Crystal record: Nb4VC3 (P63/mmc)

This crystal was derived from Nb4AlC3 (P63/mmc) by replacing Al by V.

How was it computed?
The geometry is from r2SCAN (VASP, 520 eV cutoff) under symmetry constraints. Values from PBEsol (GPAW) and the machine-learned potential MACE-MPA-0 follow a separate relaxation.

Computing times, on virtual CPUs of a shared AMD EPYC server
Method | k-points | One run
r2SCAN (VASP) | 12×12×2 | not given
PBEsol (GPAW) | 12×12×2 | 5.5 min on 8 CPUs
MACE-MPA-0 | n/a | under 1 s on 1 CPU
One run is the wall time to compute the 16-atom cell from scratch, at fixed geometry with those k-points, plus any analysis of its bands, orbitals and charges, which differs between methods.

r2SCAN tends to overstate a metal's moments. The formation energy's elemental references include diamond-cubic C. The density of states is a broadened average over interpolated bands, and can be 20% or more from the value at the Fermi level itself. Bulk Nb4VC3 was computed with parallel spins. At its relaxed geometry under PBEsol, one antiparallel start ends within 15 meV per magnetic atom, so the true order is left open. That test may not hold for r2SCAN, which finds much larger moments.

Where are the atoms?
The crystal is hexagonal, P63/mmc (No. 194), with a = 3.137 Å, c = 24.369 Å. Its sites are C 2a (0, 0, 0), 4f (2/3, 1/3, 0.1083); V 2c (1/3, 2/3, 1/4); Nb 4e (0, 0, 0.1576), 4f (1/3, 2/3, 0.0547).

What does the calculation predict?
Property | r2SCAN | PBEsol | MACE-MPA-0
Formation energy (eV/atom) | −0.516 | −0.437 | −0.396
Spin moment per atom (μB) | 0.33 | 0.28 | n/a
Volume per atom (Å³) | 12.98 | 12.59 | 13.02
Bulk modulus (GPa) | n/a | n/a | 252
Density of states within 0.4 eV of E_F (states/eV per atom) | 0.41 | 0.58 | n/a

It has no band gap in r2SCAN, and the states at the Fermi level are mainly Nb d and V d.

What is known of its stability?
At 0 K, MACE-MPA-0 finds it unstable, with imaginary vibration in a supercell of 64 atoms (down to 78i cm⁻¹).